Relaxed structures: ScIn6GaN8

One point defect at a time was put into ScIn6GaN8: In vacancy (site 2 of 3); Ga-on-In antisite (site 2 of 3). The perfect cell has 32 atoms. Its lattice was held, and the atoms relaxed.

ScIn6GaN8 (C2/m), relaxed in r2SCAN+rVV10:
{"group": "C2/m", "cell": {"a": 21.211, "b": 3.235, "c": 5.61, "beta": 95.26}, "sites": [["Ga", "2a", 0, 0, 0], ["In", "4i", 0.1214, 0.5, 0.8727], ["In", "4i", 0.1227, 0, 0.3712], ["In", "4i", 0.2497, 0, 0.7502], ["N", "4i", 0.0563, 0.5, 0.1733], ["N", "4i", 0.0585, 0, 0.6859], ["N", "4i", 0.1859, 0.5, 0.5603], ["N", "4i", 0.1862, 0, 0.0633], ["Sc", "2d", 0, 0.5, 0.5]]}

A neutral In vacancy (site 2 of 3) in ScIn6GaN8 (C2/m), 32-atom cell, spin-polarized, relaxed in r2SCAN:
31
Lattice="0 6.4834 0 0.5059 3.2417 -5.6066 -10.6371 -1.6209 0.0189" pbc="T T T"
Ga 0.428 6.524 -5.51
Ga 0.472 3.361 -5.404
N -6.301 4.967 -5.299
N -6.278 8.025 -5.303
In -2.224 4.837 -4.875
In -2.198 8.109 -4.882
N -9.015 3.294 -4.653
N -9.105 6.571 -4.7
In -4.93 6.485 -4.19
N -0.906 3.234 -3.862
N -0.883 6.472 -3.868
In -7.614 1.646 -3.518
In -7.612 4.817 -3.518
N -3.578 1.543 -3.057
N -3.615 4.97 -3.076
Sc -10.353 -0.005 -2.759
Sc -10.383 3.233 -2.736
N -6.426 6.489 -2.457
N -6.495 3.235 -2.341
In -2.51 3.249 -2.123
In -2.322 6.469 -2.051
N -9.183 1.618 -1.853
N -9.162 4.876 -1.884
In -5.192 1.61 -1.376
In -5.192 4.869 -1.379
N -1.164 4.696 -1.024
N -1.058 1.514 -0.934
In -7.96 0.01 -0.705
In -8.086 3.257 -0.722
N -3.856 -0.013 -0.427
N -3.958 3.225 -0.326

A neutral In vacancy (site 2 of 3) in ScIn6GaN8 (C2/m), 32-atom cell, spin-polarized, relaxed in PBEsol:
31
Lattice="0 6.4723 0 0.5059 3.2362 -5.5962 -10.6096 -1.6181 0.0214" pbc="T T T"
Ga 0.457 3.262 -5.482
Ga 0.432 6.465 -5.507
N -6.284 4.948 -5.282
N -6.274 8.002 -5.285
In -2.218 4.827 -4.858
In -2.205 8.114 -4.86
N -9.079 6.486 -4.674
N -9.006 3.242 -4.649
In -4.922 6.472 -4.183
N -0.877 6.466 -3.858
N -0.894 3.234 -3.835
In -7.585 1.663 -3.51
In -7.597 4.813 -3.508
N -3.572 1.534 -3.056
N -3.59 4.951 -3.065
Sc -10.326 0.004 -2.764
Sc -10.344 3.23 -2.759
N -6.417 6.474 -2.445
N -6.494 3.238 -2.322
In -2.488 3.244 -2.112
In -2.341 6.473 -2.058
N -9.167 1.606 -1.863
N -9.178 4.865 -1.853
In -5.177 1.611 -1.373
In -5.177 4.864 -1.373
N -1.102 4.809 -0.972
N -1.061 1.603 -0.932
In -7.937 0.003 -0.692
In -8.048 3.239 -0.713
N -3.832 0 -0.428
N -3.93 3.233 -0.335

A neutral In vacancy (site 2 of 3) in ScIn6GaN8 (C2/m), 32-atom cell, spin-polarized, relaxed in r2SCAN+rVV10:
31
Lattice="0 6.4692 0 0.5046 3.2346 -5.5875 -10.6057 -1.6173 0.0193" pbc="T T T"
Ga 0.464 6.464 -5.568
Ga 0.471 3.252 -5.5
N -6.258 4.946 -5.275
N -6.241 7.998 -5.284
In -2.207 4.832 -4.864
In -2.195 8.103 -4.866
N -8.978 3.22 -4.607
N -9.032 6.502 -4.621
In -4.915 6.471 -4.178
N -0.874 6.466 -3.864
N -0.906 3.234 -3.835
In -7.61 1.643 -3.506
In -7.617 4.823 -3.503
N -3.586 1.531 -3.062
N -3.602 4.943 -3.068
Sc -10.346 3.234 -2.776
Sc -10.33 6.469 -2.77
N -6.432 6.475 -2.445
N -6.499 3.229 -2.341
In -2.482 3.24 -2.109
In -2.323 6.468 -2.057
N -9.214 1.609 -1.754
N -9.183 4.861 -1.804
In -5.178 1.611 -1.379
In -5.177 4.858 -1.382
N -1.108 4.833 -0.971
N -1.082 1.6 -0.943
In -7.928 -0.001 -0.682
In -8.052 3.24 -0.708
N -3.848 0 -0.432
N -3.925 3.231 -0.344

A neutral Ga-on-In antisite (site 2 of 3) in ScIn6GaN8 (C2/m), 32-atom cell, relaxed in r2SCAN (doubtful: the cells may differ in a second way, such as a distortion that only some of them made, so their differences needn't come from the stated change):
32
Lattice="0 6.4834 0 0.5059 3.2417 -5.6066 -10.6371 -1.6209 0.0189" pbc="T T T"
N -6.247 7.951 -5.297
N -6.04 4.626 -5.129
In -2.158 4.88 -4.885
In -2.167 8.153 -4.876
N -8.984 3.035 -4.582
N -8.99 6.248 -4.59
In -4.942 6.503 -4.187
Ga -4.965 3.365 -3.951
N -0.964 3.262 -3.743
N -1.027 6.514 -3.706
In -7.664 1.591 -3.515
In -7.678 4.828 -3.512
N -3.843 1.804 -3.274
N -3.753 4.833 -3.166
Sc 0.255 4.86 -2.905
Sc -10.374 6.469 -2.88
N -6.424 3.232 -2.48
N -6.476 6.481 -2.436
In -2.469 3.228 -2.088
In -2.43 6.44 -2.081
N -9.202 1.619 -1.718
N -9.264 4.863 -1.744
In -5.196 1.608 -1.351
In -5.204 4.899 -1.313
N -1.06 1.757 -0.897
N -1.065 4.953 -0.902
In -7.948 -0.028 -0.665
In -8.019 3.248 -0.723
N -3.83 0.041 -0.461
N -3.906 3.262 -0.355
Ga -10.613 -1.475 -0.163
Ga -10.594 1.756 -0.205

A neutral Ga-on-In antisite (site 2 of 3) in ScIn6GaN8 (C2/m), 32-atom cell, relaxed in PBEsol:
32
Lattice="0 6.4723 0 0.5059 3.2362 -5.5962 -10.6096 -1.6181 0.0214" pbc="T T T"
N -6.242 7.963 -5.274
N -6.037 4.636 -5.116
In -2.148 4.864 -4.882
In -2.157 8.116 -4.874
N -8.993 3.166 -4.597
N -9.005 6.364 -4.607
In -4.924 6.495 -4.178
Ga -4.95 3.354 -3.96
N -0.886 3.242 -3.827
N -0.994 6.489 -3.714
In -7.655 1.618 -3.508
In -7.671 4.851 -3.511
N -3.813 1.809 -3.275
N -3.721 4.815 -3.168
Sc 0.25 4.867 -2.846
Sc 0.256 8.071 -2.831
N -6.402 3.228 -2.473
N -6.452 6.47 -2.436
In -2.439 3.229 -2.086
In -2.402 6.437 -2.07
N -9.239 4.856 -1.755
N -9.174 1.62 -1.731
In -5.181 1.613 -1.352
In -5.187 4.893 -1.317
N -1.076 1.704 -0.935
N -1.079 4.849 -0.94
In -7.936 -0.021 -0.672
In -7.998 3.253 -0.729
N -3.826 0.035 -0.463
N -3.913 3.252 -0.349
Ga -10.559 1.657 -0.125
Ga -0.004 0.033 -0.023

A neutral Ga-on-In antisite (site 2 of 3) in ScIn6GaN8 (C2/m), 32-atom cell, relaxed in r2SCAN+rVV10:
32
Lattice="0 6.4692 0 0.5046 3.2346 -5.5875 -10.6057 -1.6173 0.0193" pbc="T T T"
N -6.219 7.996 -5.251
N -6.049 4.662 -5.12
In -2.156 4.859 -4.877
In -2.162 8.11 -4.872
N -8.988 3.192 -4.593
N -8.986 6.388 -4.599
In -4.923 6.487 -4.175
Ga -4.952 3.334 -3.979
N -0.885 3.239 -3.844
N -0.993 6.482 -3.727
In -7.657 1.613 -3.502
In -7.67 4.843 -3.503
N -3.797 1.79 -3.248
N -3.724 4.804 -3.165
Sc 0.247 4.866 -2.831
Sc 0.254 8.069 -2.823
N -6.398 3.223 -2.474
N -6.447 6.463 -2.437
In -2.44 3.235 -2.082
In -2.41 6.45 -2.068
N -9.169 1.621 -1.722
N -9.224 4.853 -1.739
In -5.178 1.608 -1.356
In -5.183 4.884 -1.328
N -1.089 1.687 -0.95
N -1.091 4.832 -0.95
In -7.928 -0.021 -0.672
In -7.975 3.248 -0.715
N -3.843 0.025 -0.444
N -3.918 3.246 -0.345
Ga -10.556 1.647 -0.116
Ga -0.005 0.03 -0.014
